Relaxed structures: Mg5LaY2

Films of Mg5LaY2 with (100) faces were cut to different thicknesses. Each has the bulk's composition, and bare surfaces. Indices refer to the conventional cell of the ordered crystal (I4/mmm). The in-plane lattice was held at the bulk's, and all atoms relaxed.

Mg5LaY2 (I4/mmm), relaxed in PBEsol:
{"group": "I4/mmm", "cell": {"a": 5.275, "c": 15.099}, "sites": [["La", "2a", 0, 0, 0], ["Mg", "2b", 0, 0, 0.5], ["Mg", "8g", 0, 0.5, 0.1237], ["Y", "4e", 0, 0, 0.26]]}

The (100) surface of Mg5LaY2 (I4/mmm), 5.3 Å film, relaxed in r2SCAN:
16
Lattice="15.2758 0 0 0 5.3354 0 0 0 15.6385" pbc="T T F"
Mg 5.518 0 6.049
Mg 9.757 0 6.049
La 7.638 2.668 6.414
Mg 1.716 0 6.527
Mg 13.559 0 6.527
Y 3.64 2.668 6.811
Y 11.636 2.668 6.811
Mg 0 2.668 7.175
Mg 7.638 0 8.463
Y 3.998 0 8.828
Y 11.278 0 8.828
Mg 5.921 2.668 9.111
Mg 9.354 2.668 9.111
La 0 0 9.225
Mg 2.12 2.668 9.59
Mg 13.156 2.668 9.59

The (100) surface of Mg5LaY2 (I4/mmm), 5.3 Å film, relaxed in PBEsol:
16
Lattice="15.0977 0 0 0 5.2749 0 0 0 15.6385" pbc="T T F"
Mg 5.52 0 6.084
Mg 9.578 0 6.084
Mg 1.762 0 6.387
Mg 13.336 0 6.387
La 7.549 2.637 6.645
Y 3.627 2.637 6.856
Y 11.47 2.637 6.856
Mg 0 2.637 7.006
Mg 7.549 0 8.632
Y 3.922 0 8.782
Y 11.176 0 8.782
La 0 0 8.993
Mg 5.787 2.637 9.251
Mg 9.311 2.637 9.251
Mg 2.029 2.637 9.555
Mg 13.069 2.637 9.555

The (100) surface of Mg5LaY2 (I4/mmm), 7.9 Å film, relaxed in r2SCAN:
24
Lattice="15.2758 0 0 0 5.3354 0 0 0 18.2769" pbc="T T F"
Mg 5.719 0 6.447
Mg 9.556 0 6.447
La 7.638 2.668 6.359
Mg 1.807 0 6.467
Mg 13.469 0 6.467
Y 3.763 2.668 6.602
Y 11.513 2.668 6.602
Mg 0 2.668 6.712
La 0 0 9.138
Y 3.984 0 9.138
Mg 7.638 0 9.138
Y 11.292 0 9.138
Mg 1.888 2.668 9.138
Mg 5.848 2.668 9.138
Mg 9.428 2.668 9.138
Mg 13.387 2.668 9.138
Mg 0 2.668 11.565
Y 3.763 2.668 11.675
Y 11.513 2.668 11.675
Mg 1.807 0 11.81
Mg 5.719 0 11.83
Mg 9.556 0 11.83
Mg 13.469 0 11.81
La 7.638 2.668 11.918

The (100) surface of Mg5LaY2 (I4/mmm), 7.9 Å film, relaxed in PBEsol:
24
Lattice="15.0977 0 0 0 5.2749 0 0 0 18.2769" pbc="T T F"
Mg 5.641 0 6.44
Mg 9.456 0 6.44
La 7.549 2.637 6.442
Mg 1.819 0 6.504
Mg 13.278 0 6.504
Y 3.747 2.637 6.642
Y 11.351 2.637 6.642
Mg 0 2.637 6.741
La 0 0 9.138
Y 3.953 0 9.138
Mg 7.549 0 9.138
Y 11.145 0 9.138
Mg 1.892 2.637 9.138
Mg 5.776 2.637 9.138
Mg 9.321 2.637 9.138
Mg 13.206 2.637 9.138
Mg 0 2.637 11.536
Y 3.747 2.637 11.635
Y 11.351 2.637 11.635
Mg 1.819 0 11.773
Mg 5.641 0 11.837
Mg 9.456 0 11.837
Mg 13.278 0 11.773
La 7.549 2.637 11.835

The (100) surface of Mg5LaY2 (I4/mmm), 10.6 Å film, relaxed in r2SCAN:
32
Lattice="15.2758 0 0 0 5.3354 0 0 0 20.9154" pbc="T T F"
La 7.638 2.668 6.339
Mg 5.631 0 6.378
Mg 9.645 0 6.378
Mg 1.715 0 6.451
Mg 13.561 0 6.451
Y 3.629 2.668 6.529
Y 11.646 2.668 6.529
Mg 0 2.668 6.743
Mg 7.638 0 9.039
Mg 5.745 2.668 9.04
Mg 9.531 2.668 9.04
Y 3.928 0 9.071
Y 11.348 0 9.071
La 0 0 9.232
Mg 1.882 2.668 9.226
Mg 13.394 2.668 9.226
Mg 5.756 0 11.689
Mg 9.52 0 11.689
La 7.638 2.668 11.683
Y 3.71 2.668 11.844
Y 11.566 2.668 11.844
Mg 1.893 0 11.875
Mg 13.383 0 11.875
Mg 0 2.668 11.876
Mg 7.638 0 14.173
Y 4.008 0 14.387
Y 11.267 0 14.387
Mg 2.007 2.668 14.538
Mg 5.923 2.668 14.464
Mg 9.353 2.668 14.464
Mg 13.269 2.668 14.538
La 0 0 14.576

The (100) surface of Mg5LaY2 (I4/mmm), 10.6 Å film, relaxed in PBEsol:
32
Lattice="15.0977 0 0 0 5.2749 0 0 0 20.9154" pbc="T T F"
Mg 5.6 0 6.327
Mg 9.498 0 6.327
Mg 1.775 0 6.441
Mg 13.322 0 6.441
Y 3.668 2.637 6.643
La 7.549 2.637 6.566
Y 11.43 2.637 6.643
Mg 0 2.637 6.782
Y 3.909 0 9.022
Y 11.188 0 9.022
La 0 0 9.101
Mg 7.549 0 9.097
Mg 5.679 2.637 9.197
Mg 9.419 2.637 9.197
Mg 1.898 2.637 9.255
Mg 13.199 2.637 9.255
Mg 1.87 0 11.718
Mg 5.65 0 11.66
Mg 9.447 0 11.66
Mg 13.228 0 11.718
Mg 0 2.637 11.818
La 7.549 2.637 11.814
Y 3.639 2.637 11.894
Y 11.458 2.637 11.894
Mg 7.549 0 14.133
La 0 0 14.349
Y 3.881 0 14.273
Y 11.217 0 14.273
Mg 5.774 2.637 14.474
Mg 9.324 2.637 14.474
Mg 1.949 2.637 14.589
Mg 13.149 2.637 14.589

The (100) surface of Mg5LaY2 (I4/mmm), 13.2 Å film, relaxed in r2SCAN:
40
Lattice="15.2758 0 0 0 5.3354 0 0 0 23.5539" pbc="T T F"
Mg 5.683 0 6.335
Mg 9.593 0 6.335
Mg 1.739 0 6.439
Mg 13.537 0 6.439
La 7.638 2.668 6.364
Y 3.689 2.668 6.526
Y 11.586 2.668 6.526
Mg 0 2.668 6.713
Y 3.989 0 9.028
Y 11.286 0 9.028
Mg 7.638 0 9.07
Mg 5.795 2.668 9.074
Mg 9.48 2.668 9.074
La 0 0 9.164
Mg 1.89 2.668 9.172
Mg 13.386 2.668 9.172
Mg 1.952 0 11.777
Mg 5.73 0 11.777
Mg 9.546 0 11.777
Mg 13.323 0 11.777
Mg 0 2.668 11.777
Y 3.715 2.668 11.777
La 7.638 2.668 11.777
Y 11.561 2.668 11.777
La 0 0 14.39
Mg 1.89 2.668 14.382
Mg 13.386 2.668 14.382
Y 3.989 0 14.526
Mg 7.638 0 14.484
Y 11.286 0 14.526
Mg 5.795 2.668 14.48
Mg 9.48 2.668 14.48
Mg 0 2.668 16.841
Y 3.689 2.668 17.028
Y 11.586 2.668 17.028
Mg 1.739 0 17.115
Mg 13.537 0 17.115
Mg 5.683 0 17.219
Mg 9.593 0 17.219
La 7.638 2.668 17.19

The (100) surface of Mg5LaY2 (I4/mmm), 13.2 Å film, relaxed in PBEsol:
40
Lattice="15.0977 0 0 0 5.2749 0 0 0 23.5539" pbc="T T F"
Mg 5.615 0 6.37
Mg 9.483 0 6.37
Mg 1.763 0 6.494
Mg 13.335 0 6.494
La 7.549 2.637 6.473
Y 3.682 2.637 6.621
Y 11.416 2.637 6.621
Mg 0 2.637 6.78
Y 3.944 0 9.056
Mg 7.549 0 9.098
Y 11.154 0 9.056
Mg 5.725 2.637 9.131
Mg 9.373 2.637 9.131
La 0 0 9.166
Mg 1.885 2.637 9.215
Mg 13.212 2.637 9.215
Mg 1.932 0 11.777
Mg 5.661 0 11.777
Mg 9.436 0 11.777
Mg 13.166 0 11.777
Mg 0 2.637 11.777
Y 3.7 2.637 11.777
La 7.549 2.637 11.777
Y 11.398 2.637 11.777
Mg 1.885 2.637 14.339
Mg 13.212 2.637 14.339
La 0 0 14.388
Mg 5.725 2.637 14.423
Mg 9.373 2.637 14.423
Y 3.944 0 14.498
Mg 7.549 0 14.456
Y 11.154 0 14.498
Mg 0 2.637 16.774
Y 3.682 2.637 16.933
Y 11.416 2.637 16.933
Mg 1.763 0 17.059
Mg 13.335 0 17.059
La 7.549 2.637 17.081
Mg 5.615 0 17.184
Mg 9.483 0 17.184
